Relaxed structures: Cs2KMoBr6

In Cs2KMoBr6, a fraction x of the Br atoms was replaced by Cl. Every composition used one cell of 10 atoms with 6 of these sites, and the atoms and the lattice relaxed.

Cs2KMoBr6 (Fm-3m), spin-polarized, relaxed in LDA (SIESTA):
{"group": "Fm-3m", "cell": {"a": 10.896}, "sites": [["Br", "24e", 0, 0, 0.2679], ["Cs", "8c", 0.25, 0.25, 0.25], ["K", "4a", 0, 0, 0], ["Mo", "4b", 0, 0, 0.5]]}

Cs2KMoBr4Cl2 (I4/mmm), spin-polarized, unstable to distortion according to a learned potential, relaxed in PBEsol (Quantum ESPRESSO):
{"group": "I4/mmm", "cell": {"a": 7.972, "c": 10.69}, "sites": [["Br", "8h", 0.228, 0.228, 0.5], ["Cl", "4e", 0, 0, 0.2744], ["Cs", "4d", 0, 0.5, 0.25], ["K", "2a", 0, 0, 0], ["Mo", "2b", 0, 0, 0.5]]}

Cs2KMoBr4Cl2 (I4/mmm), spin-polarized, unstable to distortion according to a learned potential, relaxed in r2SCAN (VASP):
{"group": "I4/mmm", "cell": {"a": 8.075, "c": 10.842}, "sites": [["Br", "8h", 0.2283, 0.2283, 0.5], ["Cl", "4e", 0, 0, 0.2743], ["Cs", "4d", 0, 0.5, 0.25], ["K", "2a", 0, 0, 0], ["Mo", "2b", 0, 0, 0.5]]}

Cs2KMoBr4Cl2 (I4/mmm), spin-polarized, unstable to distortion according to a learned potential, relaxed in optPBE-vdW (VASP):
{"group": "I4/mmm", "cell": {"a": 8.105, "c": 10.872}, "sites": [["Br", "8h", 0.2289, 0.2289, 0.5], ["Cl", "4e", 0, 0, 0.2737], ["Cs", "4d", 0, 0.5, 0.25], ["K", "2a", 0, 0, 0], ["Mo", "2b", 0, 0, 0.5]]}

Cs2KMoBr4Cl2 (I4/mmm), spin-polarized, unstable to distortion according to a learned potential, relaxed in LDA (SIESTA):
{"group": "I4/mmm", "cell": {"a": 7.714, "c": 10.38}, "sites": [["Br", "8h", 0.2321, 0.2321, 0.5], ["Cl", "4e", 0, 0, 0.2704], ["Cs", "4d", 0, 0.5, 0.25], ["K", "2a", 0, 0, 0], ["Mo", "2b", 0, 0, 0.5]]}

Cs2KMoBr3Cl3 (Fmm2), spin-polarized, relaxed in PBEsol (Quantum ESPRESSO):
{"group": "Fmm2", "cell": {"a": 10.697, "b": 11.259, "c": 11.0}, "sites": [["Br", "4a", 0, 0, 0.7295], ["Br", "8c", 0, 0.2284, 0.4965], ["Cl", "4a", 0, 0, 0.276], ["Cl", "8d", 0.2258, 0, 0.4948], ["Cs", "8b", 0.25, 0.25, 0.2529], ["K", "4a", 0, 0, 0.0104], ["Mo", "4a", 0, 0, 0.4957]]}

Cs2KMoBr3Cl3 (Fmm2), spin-polarized, relaxed in r2SCAN (VASP):
{"group": "Fmm2", "cell": {"a": 10.845, "b": 11.398, "c": 11.143}, "sites": [["Br", "4a", 0, 0, 0.7301], ["Br", "8c", 0, 0.2287, 0.4968], ["Cl", "4a", 0, 0, 0.2761], ["Cl", "8d", 0.2259, 0, 0.4957], ["Cs", "8b", 0.25, 0.25, 0.2511], ["K", "4a", 0, 0, 0.0103], ["Mo", "4a", 0, 0, 0.4962]]}

Cs2KMoBr3Cl3 (Fmm2), spin-polarized, relaxed in optPBE-vdW (VASP):
{"group": "Fmm2", "cell": {"a": 10.875, "b": 11.441, "c": 11.181}, "sites": [["Br", "4a", 0, 0, 0.7308], ["Br", "8c", 0, 0.2293, 0.4968], ["Cl", "4a", 0, 0, 0.2757], ["Cl", "8d", 0.2265, 0, 0.496], ["Cs", "8b", 0.25, 0.25, 0.2503], ["K", "4a", 0, 0, 0.0108], ["Mo", "4a", 0, 0, 0.4964]]}

Cs2KMoBr3Cl3 (Fmm2), spin-polarized, relaxed in LDA (SIESTA):
{"group": "Fmm2", "cell": {"a": 10.383, "b": 10.889, "c": 10.659}, "sites": [["Br", "4a", 0, 0, 0.7344], ["Br", "8c", 0, 0.2324, 0.4964], ["Cl", "4a", 0, 0, 0.273], ["Cl", "8d", 0.2297, 0, 0.4947], ["Cs", "8b", 0.25, 0.25, 0.2509], ["K", "4a", 0, 0, 0.0117], ["Mo", "4a", 0, 0, 0.4967]]}

Cs2KMoBrCl5 (I4mm), spin-polarized, relaxed in PBEsol (Quantum ESPRESSO):
{"group": "I4mm", "cell": {"a": 7.567, "c": 10.986}, "sites": [["Br", "2a", 0, 0, 0.2709], ["Cl", "2a", 0, 0, 0.7253], ["Cl", "8c", 0.226, 0.226, 0.5053], ["Cs", "4b", 0, 0.5, 0.2435], ["K", "2a", 0, 0, 0.9905], ["Mo", "2a", 0, 0, 0.5051]]}

Cs2KMoBrCl5 (I4mm), spin-polarized, relaxed in optPBE-vdW (VASP):
{"group": "I4mm", "cell": {"a": 7.688, "c": 11.148}, "sites": [["Br", "2a", 0, 0, 0.269], ["Cl", "2a", 0, 0, 0.7254], ["Cl", "8c", 0.2268, 0.2268, 0.5037], ["Cs", "4b", 0, 0.5, 0.2485], ["K", "2a", 0, 0, 0.9899], ["Mo", "2a", 0, 0, 0.5039]]}

Cs2KMoBrCl5 (I4mm), spin-polarized, relaxed in LDA (SIESTA):
{"group": "I4mm", "cell": {"a": 7.341, "c": 10.627}, "sites": [["Br", "2a", 0, 0, 0.2656], ["Cl", "2a", 0, 0, 0.7281], ["Cl", "8c", 0.2299, 0.2299, 0.5047], ["Cs", "4b", 0, 0.5, 0.2474], ["K", "2a", 0, 0, 0.9889], ["Mo", "2a", 0, 0, 0.5038]]}

Cs2KMoCl6 (Fm-3m), spin-polarized, relaxed in optPBE-vdW (VASP):
{"group": "Fm-3m", "cell": {"a": 10.861}, "sites": [["Cl", "24e", 0, 0, 0.273], ["Cs", "8c", 0.25, 0.25, 0.25], ["K", "4a", 0, 0, 0], ["Mo", "4b", 0, 0, 0.5]]}

Cs2KMoCl6 (Fm-3m), spin-polarized, relaxed in LDA (SIESTA):
{"group": "Fm-3m", "cell": {"a": 10.367}, "sites": [["Cl", "24e", 0, 0, 0.2699], ["Cs", "8c", 0.25, 0.25, 0.25], ["K", "4a", 0, 0, 0], ["Mo", "4b", 0, 0, 0.5]]}
